Crystal record: CdRhNiHg (F-43m)

CdRhNiHg was built from MgRhNiIn (F-43m) by replacing Mg by Cd, then replacing In by Hg.

How was it computed?
We optimised the atoms and lattice with plane-wave r2SCAN in our DFT code, keeping the symmetry. For comparison we relaxed it with the hybrid HSE06 (our DFT code) and PBEsol (our DFT code).

Computing times, on virtual CPUs of a shared AMD EPYC server
Method | k-points | One run
r2SCAN (our DFT code) | 10×10×10 | 32 s on 1 CPU
PBEsol (our DFT code) | 10×10×10 | 23 s on 1 CPU
rSCAN (GPAW) | 10×10×10 | not given
rMS-RPBEl (VASP) | 10×10×10 | not given
HSE06 (our DFT code) | 8×8×8 | 36 s on 4 CPUs
HISS (our DFT code) | 8×8×8 | 50 s on 4 CPUs
One run is the wall time to compute the 4-atom cell from scratch, at fixed geometry with those k-points, plus any analysis of its bands, orbitals and charges, which differs between methods.

The properties listed below are for a state with no moment on Ni. HSE06 tends to make a metal's bands too wide and its moments too large, so a GGA is often nearer to measurement. The density of states is a broadened average over interpolated bands, and can be 20% or more from the value at the Fermi level itself.

What does the calculation predict?
Property | Method and value
Formation energy (eV/atom) | r2SCAN gives 0.058, HSE06 gives −0.037, PBEsol gives 0.031
Volume per atom (Å³) | r2SCAN gives 15.75, HSE06 gives 15.77, PBEsol gives 15.43
Bulk modulus (GPa) | HSE06 gives 142, PBEsol gives 157
Density of states at E_F (states/eV per atom) | r2SCAN gives 0.30, HSE06 gives 0.17, PBEsol gives 0.30
Shear modulus (GPa) | HSE06 gives 52, PBEsol gives 47
Debye temperature from elasticity (K) | HSE06 gives 272, PBEsol gives 259

It has no band gap in r2SCAN, and the states at the Fermi level are mainly Ni d and Rh d. It has none in HSE06 or HISS either. The machine-learned potential MACE-MPA-0 disagrees on the shear modulus, giving 28 GPa.

What is known of its stability?
At 0 K, r2SCAN finds no imaginary vibration at the zone centre. In r2SCAN it is unstable against its elements.

Where are the atoms?
data_CdRhNiHg
_symmetry_space_group_name_H-M 'F-43m'
_symmetry_Int_Tables_number 216
_cell_length_a 6.316
_cell_length_b 6.316
_cell_length_c 6.316
_cell_angle_alpha 90
_cell_angle_beta 90
_cell_angle_gamma 90
loop_
_atom_site_label
_atom_site_fract_x
_atom_site_fract_y
_atom_site_fract_z
Cd1 0 0 0
Ni1 0.25 0.25 0.25
Rh1 0.25 0.25 0.75
Hg1 0 0 0.5